Relaxed structures from a DFT study of interstitial Al in MgO (Fm-3m)

They can include metastable forms, forms that only their symmetry keeps from distorting, and reference structures, such as a clean host or a free molecule. Many lattices were held, and may come from another functional.

A supercell with the defect (1 Al, 32 Mg and 32 O atoms, charge +3), relaxed in r2SCAN:
65
Lattice="0 8.3859 0 -8.3859 0 0 0 0 8.3859" pbc="T T T"
O -4.147 2.102 0.002
Mg -2.127 2.101 0.001
O -6.281 4.235 0.002
Mg -4.138 4.244 0.001
Mg -0.002 4.225 0.001
Mg -2.146 6.236 0.001
O -0.003 6.245 0.002
Mg -6.282 6.256 0.001
Mg -4.158 8.38 0.001
O -2.137 8.38 0.002
Mg -6.003 2.38 0.28
Mg -0.282 8.101 0.28
O -4.209 0.01 2.075
O -6.281 2.101 2.136
Mg -4.139 2.101 2.145
O -2.076 2.085 2.075
Mg -0.003 2.101 2.125
O -8.373 4.174 2.075
Mg -6.282 4.244 2.145
O -4.196 4.186 2.087
Mg -2.096 4.194 2.094
Mg -0.003 6.236 2.145
O -6.297 6.307 2.075
Mg -4.189 6.287 2.094
O -2.088 6.295 2.087
Mg -6.282 8.38 2.125
Mg -2.146 8.38 2.145
O -0.004 8.379 2.136
Mg -2.146 2.101 4.137
O -0.003 2.102 4.146
Mg -0.003 4.244 4.137
Mg -6.282 6.237 4.137
O -6.281 8.379 4.146
Mg -4.138 8.38 4.137
O -2.076 0.01 4.207
Mg -6.282 2.101 4.156
O -4.209 2.086 4.207
O -6.297 4.174 4.207
Mg -4.189 4.194 4.187
O -2.088 4.186 4.195
O -8.373 6.307 4.207
O -4.196 6.295 4.195
Mg -2.096 6.287 4.187
Mg -0.003 8.38 4.156
Mg -0.281 2.38 6.002
Mg -6.003 8.101 6.001
O -8.327 0.056 6.343
O -6.344 2.038 6.343
Mg -4.158 2.101 6.281
O -2.137 2.102 6.28
Mg -6.282 4.225 6.281
O -4.208 4.174 6.296
Mg -2.146 4.244 6.28
O -0.003 4.236 6.28
O -6.281 6.246 6.28
Mg -4.138 6.237 6.28
O -2.076 6.307 6.296
Mg -0.002 6.256 6.281
O -4.147 8.38 6.28
Mg -2.127 8.38 6.281
Al -7.335 1.047 7.334
O -6.344 0.056 8.325
O -8.327 2.038 8.325
O -2.076 4.174 8.372
O -4.208 6.307 8.372

A supercell with the defect (1 Al, 108 Mg and 108 O atoms, charge +3), relaxed in r2SCAN:
217
Lattice="0 12.5789 0 -12.5789 0 0 0 0 12.5789" pbc="T T T"
O -8.327 2.103 0.006
Mg -6.258 2.107 0.009
O -4.2 2.098 0
Mg -2.169 2.103 0.006
O -6.275 4.202 0
Mg -4.203 4.206 0.007
O -10.474 4.252 0.006
Mg -8.303 4.275 0
Mg -0.006 4.266 0.006
Mg -10.471 6.32 0.01
O -8.376 6.302 0
Mg -6.273 6.305 0.004
O -4.189 6.287 -0.001
Mg -2.109 6.3 0.007
O -0.001 6.297 0
O -10.48 8.378 0
Mg -8.372 8.375 0.007
Mg -4.208 8.37 0.004
O -2.105 8.373 0
Mg -0.01 8.355 0.01
Mg -10.475 10.409 0.006
Mg -2.178 10.4 0
O -0.006 10.423 0.006
Mg -6.278 10.469 0.006
O -4.205 10.473 -0.001
Mg -8.312 12.572 0.006
O -6.281 12.577 0
Mg -4.223 12.568 0.009
O -2.154 12.571 0.006
Mg -10.183 2.395 0.298
Mg -0.298 12.279 0.298
O -8.405 0.013 2.075
O -4.205 -0.001 2.104
O -6.276 2.097 2.104
Mg -4.203 2.104 2.109
O -2.076 2.084 2.076
O -12.565 4.173 2.076
O -8.393 4.185 2.087
Mg -6.274 4.206 2.108
O -4.184 4.19 2.092
Mg -2.101 4.198 2.101
O -10.481 6.302 2.105
Mg -8.372 6.304 2.108
O -6.288 6.29 2.096
Mg -4.193 6.291 2.103
O -2.093 6.282 2.092
Mg -0.007 6.3 2.109
Mg -10.474 8.375 2.108
O -8.388 8.394 2.092
Mg -6.287 8.385 2.103
O -4.192 8.386 2.096
Mg -2.108 8.371 2.108
O 0 8.372 2.104
O -10.494 10.502 2.075
Mg -8.379 10.477 2.101
O -6.296 10.485 2.092
Mg -4.207 10.47 2.108
O -2.088 10.49 2.087
Mg -6.278 12.571 2.108
O -10.475 2.103 2.154
Mg -8.303 2.098 2.177
Mg -0.006 2.103 2.169
Mg -10.48 4.275 2.178
Mg -0.001 10.4 2.178
Mg -10.475 12.572 2.168
Mg -2.178 12.578 2.178
O -0.006 12.571 2.154
O -6.292 0 4.189
O -2.105 -0.001 4.205
Mg -10.471 2.107 4.223
O -8.376 2.097 4.205
Mg -6.273 2.102 4.207
O -4.19 2.096 4.189
Mg -2.109 2.104 4.203
O -0.001 2.098 4.2
O -10.481 4.202 4.205
Mg -8.372 4.206 4.207
O -6.288 4.193 4.192
Mg -4.193 4.201 4.193
O -2.093 4.19 4.184
Mg -0.007 4.206 4.203
Mg -10.476 6.305 4.207
O -8.385 6.29 4.192
Mg -6.284 6.294 4.196
O -4.191 6.288 4.191
Mg -2.104 6.291 4.193
O 0.001 6.286 4.189
O -10.482 8.388 4.189
Mg -8.377 8.385 4.193
O -6.29 8.387 4.191
Mg -4.196 8.382 4.196
O -2.096 8.386 4.192
Mg -0.005 8.37 4.207
Mg -10.474 10.469 4.203
O -8.388 10.485 4.184
Mg -6.287 10.474 4.193
O -4.192 10.482 4.192
Mg -2.109 10.469 4.207
O 0 10.473 4.205
O -10.48 12.577 4.2
Mg -8.372 12.571 4.203
Mg -4.208 12.574 4.207
Mg -0.01 12.568 4.223
O -8.376 -0.001 6.275
O -4.19 0 6.291
O -10.48 2.098 6.28
Mg -8.372 2.104 6.277
O -6.291 2.096 6.291
Mg -4.208 2.101 6.273
O -2.105 2.097 6.275
Mg -0.01 2.107 6.257
Mg -10.474 4.206 6.277
O -8.388 4.19 6.296
Mg -6.287 4.201 6.287
O -4.192 4.193 6.288
Mg -2.109 4.205 6.273
O 0 4.202 6.275
O -10.482 6.286 6.291
Mg -8.377 6.291 6.287
O -6.29 6.288 6.289
Mg -4.196 6.293 6.284
O -2.096 6.289 6.288
Mg -0.005 6.305 6.273
Mg -10.476 8.37 6.273
O -8.385 8.386 6.288
Mg -6.284 8.382 6.284
O -4.191 8.387 6.289
Mg -2.104 8.384 6.287
O 0.001 8.388 6.291
O -10.481 10.473 6.275
Mg -8.373 10.469 6.274
O -6.289 10.482 6.288
Mg -4.194 10.474 6.287
O -2.093 10.485 6.296
Mg -0.007 10.469 6.277
Mg -10.471 12.568 6.258
Mg -6.273 12.573 6.273
Mg -2.109 12.571 6.277
O -0.001 12.577 6.28
Mg -10.474 2.103 8.311
Mg -2.178 2.097 8.302
O -0.006 2.103 8.326
Mg 0 4.275 8.302
Mg -10.481 10.4 8.302
O -10.475 12.572 8.326
Mg -8.303 12.577 8.303
Mg -0.006 12.571 8.311
O -6.276 -0.001 8.376
O -2.076 0.012 8.404
O -8.405 2.084 8.405
Mg -6.278 2.104 8.372
O -4.205 2.097 8.376
O -10.494 4.173 8.405
Mg -8.379 4.198 8.379
O -6.296 4.19 8.388
Mg -4.207 4.205 8.372
O -2.088 4.184 8.393
Mg -10.474 6.3 8.372
O -8.388 6.281 8.388
Mg -6.287 6.29 8.377
O -4.192 6.289 8.384
Mg -2.109 6.304 8.372
O 0 6.302 8.376
O -10.481 8.372 8.376
Mg -8.372 8.371 8.372
O -6.289 8.385 8.384
Mg -4.194 8.384 8.377
O -2.093 8.393 8.388
Mg -0.007 8.374 8.372
O -12.566 10.502 8.404
O -8.393 10.49 8.393
Mg -6.274 10.469 8.372
O -4.184 10.485 8.388
Mg -2.101 10.476 8.379
Mg -4.203 12.571 8.372
Mg -0.298 2.395 10.182
Mg -10.183 12.279 10.182
O -12.521 0.057 10.538
O -10.539 2.039 10.539
Mg -8.312 2.103 10.474
O -6.281 2.098 10.48
Mg -4.223 2.107 10.471
O -2.155 2.103 10.474
O -8.405 4.173 10.494
Mg -6.277 4.206 10.474
O -4.205 4.202 10.48
Mg -10.474 4.266 10.474
Mg -2.178 4.275 10.48
O -0.006 4.251 10.474
O -10.48 6.297 10.48
Mg -8.372 6.3 10.474
O -6.291 6.287 10.481
Mg -4.208 6.305 10.476
O -2.105 6.302 10.48
Mg -0.01 6.32 10.471
Mg -10.471 8.355 10.471
O -8.376 8.372 10.48
Mg -6.273 8.37 10.476
O -4.189 8.388 10.481
Mg -2.109 8.374 10.473
O -0.001 8.377 10.48
O -10.475 10.423 10.474
Mg -8.303 10.4 10.48
Mg -0.006 10.408 10.474
O -6.276 10.473 10.48
Mg -4.203 10.469 10.473
O -2.076 10.502 10.494
O -8.327 12.572 10.474
Mg -6.258 12.568 10.471
O -4.2 12.577 10.48
Mg -2.169 12.571 10.474
Al -11.53 1.048 11.529
O -10.539 0.057 12.52
O -12.521 2.039 12.52
O -2.076 4.173 12.565
O -6.291 8.389 12.578
O -8.405 10.502 12.565

A supercell with the defect (1 Al, 32 Mg and 32 O atoms, charge +3), relaxed in HSE06 with r2SCAN's correction to the forces for the k-mesh:
65
Lattice="0 8.3936 0 -8.3936 0 0 0 0 8.3936" pbc="T T T"
O -4.151 2.103 0.002
Mg -2.129 2.102 0.001
O -6.287 4.239 0.002
Mg -4.141 4.249 0.001
Mg -0.002 4.23 0.001
Mg -2.149 6.241 0.001
Mg -6.288 6.261 0.001
O -0.003 6.251 0.002
Mg -4.16 8.388 0.001
O -2.139 8.387 0.002
Mg -6.008 2.383 0.281
Mg -0.283 8.107 0.281
O -4.212 0.01 2.077
O -6.287 2.103 2.137
Mg -4.142 2.103 2.148
O -2.078 2.087 2.077
Mg -0.002 2.102 2.127
O -8.381 4.178 2.077
Mg -6.288 4.249 2.148
O -4.2 4.19 2.089
Mg -2.098 4.198 2.097
Mg -0.003 6.241 2.148
O -6.303 6.312 2.077
Mg -4.193 6.293 2.097
O -2.09 6.301 2.088
Mg -6.288 8.388 2.127
Mg -2.149 8.388 2.148
O -0.003 8.387 2.137
Mg -2.149 2.103 4.14
O -0.003 2.103 4.149
Mg -0.003 4.249 4.14
Mg -6.288 6.242 4.14
O -6.287 8.387 4.15
Mg -4.142 8.388 4.14
O -2.078 0.01 4.211
Mg -6.288 2.102 4.158
O -4.212 2.087 4.211
O -6.303 4.178 4.211
Mg -4.192 4.198 4.191
O -2.09 4.19 4.199
O -8.381 6.312 4.211
O -4.2 6.301 4.199
Mg -2.098 6.293 4.191
Mg -0.002 8.388 4.158
Mg -0.282 2.383 6.006
Mg -6.008 8.109 6.006
Mg -4.16 2.102 6.287
O -2.138 2.103 6.286
Mg -6.288 4.23 6.287
O -4.212 4.178 6.302
Mg -2.149 4.249 6.286
O -0.003 4.239 6.286
Mg -4.142 6.242 6.286
O -6.287 6.252 6.286
O -2.078 6.312 6.302
Mg -0.002 6.261 6.287
O -4.151 8.388 6.286
Mg -2.129 8.388 6.287
O -8.333 0.058 6.35
O -6.352 2.038 6.35
Al -7.342 1.048 7.341
O -6.352 0.058 8.331
O -8.333 2.039 8.331
O -2.078 4.178 8.379
O -4.212 6.312 8.379

A supercell with the defect (1 Al, 32 Mg and 32 O atoms, charge +3), relaxed in PBEsol with r2SCAN's correction to the forces for the k-mesh:
65
Lattice="0 8.4158 0 -8.4158 0 0 0 0 8.4158" pbc="T T T"
O -4.159 2.108 0.001
Mg -2.132 2.107 0
Mg -0.002 4.238 0
O -6.304 4.253 0.001
Mg -4.152 4.261 0.001
Mg -6.306 6.28 0
Mg -2.155 6.258 0.001
O -0.003 6.265 0.001
Mg -4.174 8.411 0
O -2.147 8.41 0.001
Mg -6.021 2.391 0.283
Mg -0.286 8.126 0.284
O -4.224 0.01 2.082
O -6.304 2.108 2.145
O -2.083 2.093 2.082
Mg -0.002 2.107 2.131
O -8.403 4.189 2.082
O -4.212 4.201 2.094
Mg -2.103 4.209 2.102
O -6.32 6.33 2.082
Mg -4.204 6.31 2.102
O -2.095 6.317 2.094
Mg -6.305 8.411 2.131
O -0.003 8.41 2.146
Mg -4.152 2.108 2.154
Mg -6.304 4.261 2.154
Mg -0.003 6.257 2.154
Mg -2.155 8.41 2.154
O -2.083 0.01 4.223
Mg -6.305 2.107 4.172
O -4.224 2.093 4.223
Mg -2.155 2.108 4.151
O -0.003 2.108 4.158
O -6.32 4.189 4.223
Mg -4.204 4.209 4.202
O -2.095 4.201 4.21
Mg -0.002 4.261 4.151
O -8.403 6.33 4.223
Mg -6.304 6.258 4.151
O -4.212 6.317 4.21
Mg -2.103 6.31 4.203
O -6.304 8.41 4.158
Mg -4.152 8.41 4.151
Mg -0.001 8.411 4.172
Mg -0.285 2.391 6.02
Mg -6.022 8.128 6.02
Mg -4.173 2.107 6.304
O -2.147 2.108 6.303
Mg -6.305 4.238 6.304
O -4.224 4.189 6.318
Mg -2.155 4.261 6.303
O -0.003 4.253 6.303
O -6.304 6.265 6.303
Mg -4.152 6.258 6.303
O -2.083 6.33 6.318
Mg -0.001 6.28 6.304
O -4.159 8.41 6.303
Mg -2.132 8.411 6.304
O -8.358 0.054 6.363
O -6.365 2.048 6.363
Al -7.362 1.051 7.36
O -6.365 0.054 8.357
O -8.358 2.048 8.357
O -2.083 4.189 8.401
O -4.224 6.33 8.401
